TaNb2Mo9 (Immm)

This crystal was built from NbMo3 (Fm-3m) by replacing 33.3% of the Nb by Ta in an ordered pattern.

Method
We optimised the atoms and lattice with plane-wave r2SCAN, keeping the symmetry. For comparison we relaxed it with the hybrid HSE06, PBEsol and the machine-learned potential PET-OMAD-S.

Computing times, on virtual CPUs of a shared AMD EPYC server
Method | k-points | One run
r2SCAN | 8×8×8 | 2.4 min on 1 CPU
PBEsol | 8×8×8 | 71 s on 1 CPU
r2SCAN+SOC | 8×8×8 | 62 s on 6 CPUs
HSE06 | 8×8×8 | 50 s on 16 CPUs
PET-OMAD-S | n/a | under 1 s on 1 CPU
One run is the wall time to compute the 12-atom cell from scratch, at fixed geometry with those k-points, plus any analysis of its bands, orbitals and charges, which differs between methods.

HSE06 tends to make a metal's bands too wide and its moments too large, so a GGA is often nearer to measurement. The density of states is a broadened average over interpolated bands, and can be 20% or more from the value at the Fermi level itself.

Properties
Property | r2SCAN | HSE06 | PBEsol | PET-OMAD-S
Formation energy (eV/atom) | −0.101 | −0.105 | −0.100 | −0.087
Volume per atom (Å³) | 16.12 | 15.90 | 15.79 | 15.79
Bulk modulus (GPa) | 252 | n/a | 260 | 237
Density of states within 0.4 eV of E_F (states/eV per atom) | 0.49 | 0.42 | 0.52 | n/a
Shear modulus (GPa) | 110 | n/a | 114 | 83
Debye temperature from elasticity (K) | 424 | n/a | 431 | 369

It has no band gap in r2SCAN, and the states at the Fermi level are mainly Mo d. It has none in HSE06 either.

Stability
At 0 K, PBEsol finds no imaginary vibration at the zone centre.

Structure
The crystal is orthorhombic (Immm). Its primitive cell in extended XYZ format, in Å:
12
Lattice="-3.1807 0 -3.1807 0 -6.3694 0 -6.364 3.1847 3.1833" pbc="T T T"
Ta 0 0 0
Nb -3.184 -3.185 0.003
Nb -6.361 0 0
Mo 0 -3.185 0
Mo -3.174 0 -0.007
Mo -6.371 -3.185 0.009
Mo -1.59 -4.773 -1.59
Mo -4.774 -1.594 -1.588
Mo -4.771 1.59 1.59
Mo -1.59 -1.596 -1.59
Mo -4.774 -4.775 -1.588
Mo -4.771 -1.59 1.59